Relaxed structures: MgCdHgTe3

In MgCdHgTe3, every Te atom was replaced by S or Se. Each began in the structure of MgCdHgTe3, and the atoms and the lattice relaxed within its symmetry.

MgCdHgTe3 (Cm), relaxed in PBEsol (our DFT code):
{"group": "Cm", "cell": {"a": 15.18, "b": 4.596, "c": 6.46, "beta": 115.18}, "sites": [["Cd", "2a", 0.4998, 0.5, 0.0002], ["Hg", "2a", 0.1665, 0.5, 0.6665], ["Mg", "2a", 0.3337, 0, 0.3314], ["Te", "2a", 0.1679, 0, 0.4154], ["Te", "2a", 0.3337, 0.5, 0.0883], ["Te", "2a", 0.4985, 0, 0.7484]]}

MgCdHgTe3 (Cm), relaxed in LDA (CP2K):
{"group": "Cm", "cell": {"a": 15.115, "b": 4.572, "c": 6.429, "beta": 115.16}, "sites": [["Cd", "2a", 0.0002, 0, 0.9998], ["Hg", "2a", 0.3332, 0, 0.3329], ["Mg", "2a", 0.1667, 0.5, 0.666], ["Te", "2a", 0.001, 0.5, 0.7506], ["Te", "2a", 0.1663, 0, 0.4201], ["Te", "2a", 0.3327, 0.5, 0.0807]]}

MgCdHgS3 (Cm), relaxed in PBEsol (our DFT code):
{"group": "Cm", "cell": {"a": 13.537, "b": 4.108, "c": 5.753, "beta": 115.13}, "sites": [["Cd", "2a", 0.0014, 0, 0.0012], ["Hg", "2a", 0.3321, 0, 0.3333], ["Mg", "2a", 0.1665, 0.5, 0.6634], ["S", "2a", 0.0048, 0.5, 0.751], ["S", "2a", 0.1653, 0, 0.4303], ["S", "2a", 0.3298, 0.5, 0.0708]]}

MgCdHgS3 (Cm), relaxed in LDA (CP2K):
{"group": "Cm", "cell": {"a": 13.471, "b": 4.099, "c": 5.715, "beta": 115.1}, "sites": [["Cd", "2a", 0.4988, 0.5, 0.9991], ["Hg", "2a", 0.1677, 0.5, 0.667], ["Mg", "2a", 0.3335, 0, 0.3375], ["S", "2a", 0.1698, 0, 0.9263], ["S", "2a", 0.3342, 0.5, 0.5708], ["S", "2a", 0.4959, 0, 0.2493]]}

MgCdHgSe3 (Cm), relaxed in PBEsol (our DFT code):
{"group": "Cm", "cell": {"a": 14.165, "b": 4.298, "c": 6.022, "beta": 115.14}, "sites": [["Cd", "2a", 0.4989, 0.5, 0.9989], ["Hg", "2a", 0.1675, 0.5, 0.6667], ["Mg", "2a", 0.3336, 0, 0.3368], ["Se", "2a", 0.1695, 0, 0.9269], ["Se", "2a", 0.3345, 0.5, 0.5723], ["Se", "2a", 0.4961, 0, 0.2484]]}

MgCdHgSe3 (Cm), relaxed in LDA (CP2K):
{"group": "Cm", "cell": {"a": 14.07, "b": 4.278, "c": 5.983, "beta": 115.14}, "sites": [["Cd", "2a", 0.4994, 0.5, 0.9995], ["Hg", "2a", 0.1671, 0.5, 0.6664], ["Mg", "2a", 0.3334, 0, 0.3377], ["Se", "2a", 0.1692, 0, 0.9247], ["Se", "2a", 0.3344, 0.5, 0.5737], ["Se", "2a", 0.4965, 0, 0.2481]]}
